Relaxed structures: NaLiBa2H6

In NaLiBa2H6, one Na atom in 4 was replaced by Mg, Ca or Cd. All runs used one cell of 40 atoms, in which the atoms and the lattice relaxed.

NaLiBa2H6 (P4/mmm), relaxed in HSE06:
{"group": "P4/mmm", "cell": {"a": 4.127, "c": 8.193}, "sites": [["Ba", "2h", 0.5, 0.5, 0.257], ["H", "2e", 0, 0.5, 0.5], ["H", "2f", 0, 0.5, 0], ["H", "2g", 0, 0, 0.2683], ["Li", "1b", 0, 0, 0.5], ["Na", "1a", 0, 0, 0]]}

Mg substituting for Na in NaLiBa2H6 (P4/mmm), 1 in 4, spin-polarized, relaxed in r2SCAN:
{"group": "I4/mmm", "cell": {"a": 8.23, "c": 16.436}, "sites": [["Ba", "16m", 0.247, 0.247, 0.3705], ["H", "4e", 0, 0, 0.1215], ["H", "4e", 0, 0, 0.3653], ["H", "8g", 0, 0.5, 0.1333], ["H", "8i", 0, 0.2334, 0], ["H", "8j", 0, 0.2513, 0.5], ["H", "16n", 0, 0.2478, 0.2483], ["Li", "4d", 0, 0.5, 0.25], ["Li", "4e", 0, 0, 0.2489], ["Mg", "2a", 0, 0, 0], ["Na", "2b", 0, 0, 0.5], ["Na", "4c", 0, 0.5, 0]]}

Mg substituting for Na in NaLiBa2H6 (P4/mmm), 1 in 4, spin-polarized, relaxed in PBEsol:
{"group": "I4/mmm", "cell": {"a": 8.118, "c": 16.2}, "sites": [["Ba", "16m", 0.247, 0.247, 0.3705], ["H", "4e", 0, 0, 0.1232], ["H", "4e", 0, 0, 0.3647], ["H", "8g", 0, 0.5, 0.1337], ["H", "8i", 0, 0.2351, 0], ["H", "8j", 0, 0.2511, 0.5], ["H", "16n", 0, 0.2481, 0.2485], ["Li", "4d", 0, 0.5, 0.25], ["Li", "4e", 0, 0, 0.2483], ["Mg", "2a", 0, 0, 0], ["Na", "2b", 0, 0, 0.5], ["Na", "4c", 0, 0.5, 0]]}

Ca substituting for Na in NaLiBa2H6 (P4/mmm), 1 in 4, spin-polarized, relaxed in r2SCAN:
{"group": "I4/m", "cell": {"a": 8.335, "c": 16.784}, "sites": [["Ba", "16i", 0.2426, 0.2448, 0.1326], ["Ca", "2b", 0, 0, 0.5], ["H", "4e", 0, 0, 0.1353], ["H", "4e", 0, 0, 0.3681], ["H", "8g", 0, 0.5, 0.1342], ["H", "8h", 0.0449, 0.75, 0], ["H", "8h", 0.0612, 0.7495, 0.5], ["H", "16i", 0.0045, 0.2487, 0.2509], ["Li", "4d", 0, 0.5, 0.25], ["Li", "4e", 0, 0, 0.2528], ["Na", "2a", 0, 0, 0], ["Na", "4c", 0, 0.5, 0]]}

Ca substituting for Na in NaLiBa2H6 (P4/mmm), 1 in 4, spin-polarized, relaxed in PBEsol:
{"group": "I4/m", "cell": {"a": 8.212, "c": 16.565}, "sites": [["Ba", "16i", 0.2428, 0.2449, 0.3673], ["Ca", "2a", 0, 0, 0], ["H", "4e", 0, 0, 0.1327], ["H", "4e", 0, 0, 0.364], ["H", "8g", 0, 0.5, 0.1347], ["H", "8h", 0.0429, 0.75, 0.5], ["H", "8h", 0.0625, 0.7487, 0], ["H", "16i", 0.0044, 0.2489, 0.249], ["Li", "4d", 0, 0.5, 0.25], ["Li", "4e", 0, 0, 0.2473], ["Na", "2b", 0, 0, 0.5], ["Na", "4c", 0, 0.5, 0]]}

Cd substituting for Na in NaLiBa2H6 (P4/mmm), 1 in 4, relaxed in r2SCAN:
{"group": "I4/mmm", "cell": {"a": 8.245, "c": 16.509}, "sites": [["Ba", "16m", 0.2467, 0.2467, 0.3701], ["Cd", "2a", 0, 0, 0], ["H", "4e", 0, 0, 0.125], ["H", "4e", 0, 0, 0.3655], ["H", "8g", 0, 0.5, 0.1332], ["H", "8i", 0, 0.2377, 0], ["H", "8j", 0, 0.2512, 0.5], ["H", "16n", 0, 0.248, 0.2487], ["Li", "4d", 0, 0.5, 0.25], ["Li", "4e", 0, 0, 0.2496], ["Na", "2b", 0, 0, 0.5], ["Na", "4c", 0, 0.5, 0]]}

Cd substituting for Na in NaLiBa2H6 (P4/mmm), 1 in 4, relaxed in PBEsol:
{"group": "I4/mmm", "cell": {"a": 8.128, "c": 16.274}, "sites": [["Ba", "16m", 0.2469, 0.2469, 0.3702], ["Cd", "2a", 0, 0, 0], ["H", "4e", 0, 0, 0.1257], ["H", "4e", 0, 0, 0.3649], ["H", "8g", 0, 0.5, 0.1336], ["H", "8i", 0, 0.2379, 0], ["H", "8j", 0, 0.2512, 0.5], ["H", "16n", 0, 0.2481, 0.2487], ["Li", "4d", 0, 0.5, 0.25], ["Li", "4e", 0, 0, 0.2493], ["Na", "2b", 0, 0, 0.5], ["Na", "4c", 0, 0.5, 0]]}

Cd substituting for Na in NaLiBa2H6 (P4/mmm), 1 in 4, relaxed in HSE06:
{"group": "I4/mmm", "cell": {"a": 8.248, "c": 16.477}, "sites": [["Ba", "16m", 0.2466, 0.2466, 0.3698], ["Cd", "2a", 0, 0, 0], ["H", "4e", 0, 0, 0.1259], ["H", "4e", 0, 0, 0.365], ["H", "8g", 0, 0.5, 0.1336], ["H", "8i", 0, 0.2381, 0], ["H", "8j", 0, 0.2513, 0.5], ["H", "16n", 0, 0.248, 0.2487], ["Li", "4d", 0, 0.5, 0.25], ["Li", "4e", 0, 0, 0.2495], ["Na", "2b", 0, 0, 0.5], ["Na", "4c", 0, 0.5, 0]]}
